Relaxed structures: Nb20LiGa15

A second Li atom was put on Ga sites at different distances from the first, in Li-doped Nb5Ga4. All runs used one cell of 36 atoms, in which the atoms and the lattice relaxed.

Nb20LiGa15 (Amm2), relaxed in r2SCAN:
{"group": "Amm2", "cell": {"a": 10.859, "b": 13.82, "c": 7.931}, "sites": [["Ga", "2a", 0, 0, 0.614], ["Ga", "4c", 0.1245, 0, 0.0004], ["Ga", "4c", 0.2519, 0, 0.3861], ["Ga", "4c", 0.3798, 0, 0.9973], ["Ga", "4d", 0, 0.1921, 0.1911], ["Ga", "4e", 0.5, 0.1889, 0.1907], ["Ga", "8f", 0.249, 0.1919, 0.8068], ["Li", "2b", 0.5, 0, 0.6308], ["Nb", "2a", 0, 0, 0.2797], ["Nb", "2b", 0.5, 0, 0.2925], ["Nb", "4c", 0.2485, 0, 0.7204], ["Nb", "4d", 0, 0.1396, 0.8585], ["Nb", "4e", 0.5, 0.1437, 0.8583], ["Nb", "8f", 0.125, 0.1669, 0.4993], ["Nb", "8f", 0.2509, 0.1392, 0.1382], ["Nb", "8f", 0.3759, 0.1685, 0.5001]]}

Nb20LiGa15 (Amm2), relaxed in PBEsol:
{"group": "Amm2", "cell": {"a": 10.759, "b": 13.734, "c": 7.883}, "sites": [["Ga", "2a", 0, 0, 0.6157], ["Ga", "4c", 0.1245, 0, 0.0005], ["Ga", "4c", 0.2519, 0, 0.385], ["Ga", "4c", 0.3794, 0, 0.9975], ["Ga", "4d", 0, 0.1915, 0.1907], ["Ga", "4e", 0.5, 0.1883, 0.1897], ["Ga", "8f", 0.2491, 0.1913, 0.8076], ["Li", "2b", 0.5, 0, 0.6302], ["Nb", "2a", 0, 0, 0.2813], ["Nb", "2b", 0.5, 0, 0.2922], ["Nb", "4c", 0.2486, 0, 0.7192], ["Nb", "4d", 0, 0.1404, 0.858], ["Nb", "4e", 0.5, 0.144, 0.8566], ["Nb", "8f", 0.1251, 0.1669, 0.4995], ["Nb", "8f", 0.2508, 0.1399, 0.1392], ["Nb", "8f", 0.3761, 0.1683, 0.5002]]}

Nb10LiGa7 (Cm), close pair, relaxed in r2SCAN:
{"group": "Cm", "cell": {"a": 7.918, "b": 13.787, "c": 10.846, "beta": 90.61}, "sites": [["Ga", "2a", 0.001, 0, 0.4998], ["Ga", "2a", 0.0043, 0, 0.7643], ["Ga", "2a", 0.1145, 0.5, 0.6191], ["Ga", "2a", 0.1195, 0.5, 0.1163], ["Ga", "2a", 0.3858, 0, 0.3806], ["Ga", "2a", 0.4981, 0.5, 0.2419], ["Ga", "4b", 0.1876, 0.1875, 0.1266], ["Ga", "4b", 0.1949, 0.1918, 0.6235], ["Ga", "4b", 0.3076, 0.3074, 0.3756], ["Ga", "4b", 0.3157, 0.3163, 0.8752], ["Li", "2a", 0.365, 0, 0.8805], ["Li", "2a", 0.4952, 0.5, 0.9971], ["Nb", "2a", 0.1994, 0.5, 0.8665], ["Nb", "2a", 0.2215, 0.5, 0.3698], ["Nb", "2a", 0.2802, 0, 0.63], ["Nb", "2a", 0.2842, 0, 0.1313], ["Nb", "4b", 0.001, 0.3317, 0.4998], ["Nb", "4b", 0.0025, 0.3313, 0.7512], ["Nb", "4b", 0.1391, 0.1381, 0.3744], ["Nb", "4b", 0.15, 0.1459, 0.8762], ["Nb", "4b", 0.3558, 0.3568, 0.1261], ["Nb", "4b", 0.3634, 0.3624, 0.6256], ["Nb", "4b", 0.4984, 0.169, 0.9985], ["Nb", "4b", 0.4999, 0.166, 0.2489]]}

Nb10LiGa7 (Cm), close pair, relaxed in PBEsol:
{"group": "Cm", "cell": {"a": 7.87, "b": 13.7, "c": 10.743, "beta": 90.39}, "sites": [["Ga", "2a", 0.0006, 0, 0.7577], ["Ga", "2a", 0.1156, 0.5, 0.6215], ["Ga", "2a", 0.3788, 0, 0.8817], ["Ga", "2a", 0.3857, 0, 0.3789], ["Ga", "2a", 0.4966, 0.5, 0.2359], ["Ga", "2a", 0.4997, 0.5, 0.5011], ["Ga", "4b", 0.184, 0.1837, 0.124], ["Ga", "4b", 0.1915, 0.1919, 0.6236], ["Ga", "4b", 0.3063, 0.3085, 0.3767], ["Ga", "4b", 0.3125, 0.3128, 0.8744], ["Li", "2a", 0.0044, 0, 0.0027], ["Li", "2a", 0.1345, 0.5, 0.1223], ["Nb", "2a", 0.2145, 0.5, 0.8715], ["Nb", "2a", 0.2209, 0.5, 0.3721], ["Nb", "2a", 0.2796, 0, 0.6291], ["Nb", "2a", 0.3001, 0, 0.1313], ["Nb", "4b", 0.0012, 0.3314, 0.0014], ["Nb", "4b", 0.1377, 0.1381, 0.3739], ["Nb", "4b", 0.1442, 0.1435, 0.8732], ["Nb", "4b", 0.3495, 0.3542, 0.1246], ["Nb", "4b", 0.3598, 0.3608, 0.6259], ["Nb", "4b", 0.4984, 0.1687, 0.2484], ["Nb", "4b", 0.4994, 0.1676, 0.5001], ["Nb", "4b", 0.4999, 0.1664, 0.7511]]}

Nb10LiGa7 (P1), middle pair, relaxed in r2SCAN:
36
Lattice="7.9455 0.0204 0.0042 -3.9549 6.8914 0.0015 0.0056 0.0055 10.8305" pbc="T T T"
Ga 7.887 0.054 0.004
Nb 3.967 2.317 0.003
Nb 0.022 4.596 0.002
Nb 2.284 0.016 1.345
Ga -2.441 4.275 1.327
Li 5.018 0.024 1.362
Nb -1.113 1.994 1.398
Ga 1.517 2.624 1.357
Nb 2.867 4.936 1.358
Nb 3.977 2.335 2.698
Nb 0.021 4.592 2.698
Ga 3.967 6.907 2.669
Ga 3.063 0.017 4.035
Nb 1.099 1.937 4.048
Nb 5.726 0.031 4.089
Ga 6.419 2.675 4.084
Ga 2.453 4.27 4.081
Nb 5.092 4.988 4.052
Nb 3.974 2.317 5.418
Nb 0.009 4.608 5.418
Ga -3.938 6.886 5.416
Nb 2.22 0.014 6.782
Ga 4.887 0.021 6.757
Nb 6.831 1.944 6.752
Ga 1.523 2.659 6.755
Ga 5.511 4.257 6.799
Nb 2.867 4.998 6.787
Nb 3.961 2.308 8.139
Nb 0.028 4.603 8.137
Ga -0.004 0.028 8.168
Nb 1.711 6.885 9.442
Nb 1.155 1.967 9.478
Li 6.484 2.56 9.48
Ga 2.482 4.292 9.478
Nb 5.124 4.932 9.489
Ga -0.928 6.894 9.503

Nb10LiGa7 (P1), middle pair, relaxed in PBEsol:
36
Lattice="7.8959 0.0199 -0.003 -3.9306 6.8474 -0.0024 -0.004 -0.0062 10.7279" pbc="T T T"
Ga 7.84 0.052 -0.003
Nb 3.936 2.306 -0.003
Nb 0.025 4.564 -0.002
Nb 2.276 0.009 1.338
Li 4.98 0.018 1.33
Ga 1.495 2.592 1.349
Ga -2.436 4.254 1.308
Nb 2.832 4.894 1.332
Nb -1.127 1.982 1.389
Ga 3.943 6.859 2.631
Nb 3.954 2.311 2.664
Nb 0.013 4.559 2.666
Ga 3.034 0.01 4.005
Nb 5.678 0.023 4.032
Nb 1.098 1.924 4.014
Ga 6.383 2.641 4.045
Ga 2.441 4.243 4.026
Nb 5.066 4.943 3.999
Nb 3.944 2.297 5.361
Nb 0.01 4.568 5.361
Ga -3.919 6.836 5.362
Nb 2.215 0.004 6.724
Ga 4.865 0.014 6.676
Nb 6.781 1.933 6.69
Ga 1.506 2.625 6.696
Ga 5.469 4.23 6.718
Nb 2.842 4.948 6.709
Ga -0.007 0.017 8.09
Nb 3.937 2.282 8.059
Nb 0.019 4.57 8.056
Nb 1.682 6.846 9.332
Nb 1.139 1.961 9.39
Li 6.435 2.54 9.391
Ga 2.464 4.27 9.373
Nb 5.091 4.886 9.384
Ga -0.941 6.843 9.415

Nb10LiGa7 (Cm), far pair, relaxed in r2SCAN:
{"group": "Cm", "cell": {"a": 7.91, "b": 13.799, "c": 10.84, "beta": 90.76}, "sites": [["Ga", "2a", 0.0018, 0, 0.9985], ["Ga", "2a", 0.0032, 0, 0.2445], ["Ga", "2a", 0.1115, 0.5, 0.3649], ["Ga", "2a", 0.1224, 0.5, 0.8683], ["Ga", "2a", 0.3779, 0, 0.6349], ["Ga", "2a", 0.4975, 0.5, 0.5077], ["Ga", "4b", 0.1913, 0.188, 0.8747], ["Ga", "4b", 0.1922, 0.1924, 0.3776], ["Ga", "4b", 0.3091, 0.311, 0.1223], ["Ga", "4b", 0.3116, 0.3111, 0.6228], ["Li", "2a", 0.0047, 0, 0.751], ["Li", "2a", 0.3704, 0, 0.1374], ["Nb", "2a", 0.208, 0.5, 0.118], ["Nb", "2a", 0.2151, 0.5, 0.62], ["Nb", "2a", 0.2765, 0, 0.3853], ["Nb", "2a", 0.2879, 0, 0.8846], ["Nb", "4b", 0.0015, 0.3328, 0.9992], ["Nb", "4b", 0.0018, 0.3309, 0.7499], ["Nb", "4b", 0.141, 0.1432, 0.1267], ["Nb", "4b", 0.1423, 0.142, 0.6253], ["Nb", "4b", 0.3606, 0.3587, 0.873], ["Nb", "4b", 0.3623, 0.362, 0.3722], ["Nb", "4b", 0.4984, 0.1701, 0.2481], ["Nb", "4b", 0.4994, 0.165, 0.5007]]}

Nb10LiGa7 (Cm), far pair, relaxed in PBEsol:
{"group": "Cm", "cell": {"a": 7.868, "b": 13.704, "c": 10.732, "beta": 90.2}, "sites": [["Ga", "2a", 0.0012, 0, 0.4931], ["Ga", "2a", 0.1219, 0.5, 0.3726], ["Ga", "2a", 0.3786, 0, 0.1254], ["Ga", "2a", 0.386, 0, 0.6281], ["Ga", "2a", 0.4974, 0.5, 0.0014], ["Ga", "2a", 0.4975, 0.5, 0.7559], ["Ga", "4b", 0.1881, 0.1887, 0.3754], ["Ga", "4b", 0.1897, 0.1883, 0.8756], ["Ga", "4b", 0.3077, 0.3083, 0.6235], ["Ga", "4b", 0.31, 0.3118, 0.1263], ["Li", "2a", 0.1306, 0.5, 0.8724], ["Li", "2a", 0.4986, 0.5, 0.2495], ["Nb", "2a", 0.2147, 0.5, 0.1243], ["Nb", "2a", 0.2219, 0.5, 0.622], ["Nb", "2a", 0.2842, 0, 0.3745], ["Nb", "2a", 0.2919, 0, 0.8763], ["Nb", "4b", 0.0006, 0.3315, 0.7515], ["Nb", "4b", 0.1383, 0.1387, 0.6267], ["Nb", "4b", 0.1405, 0.1414, 0.1255], ["Nb", "4b", 0.3571, 0.3563, 0.8745], ["Nb", "4b", 0.3571, 0.3582, 0.3743], ["Nb", "4b", 0.499, 0.1675, 0.2499], ["Nb", "4b", 0.4998, 0.1681, 0.9999], ["Nb", "4b", 0.4999, 0.1664, 0.4993]]}
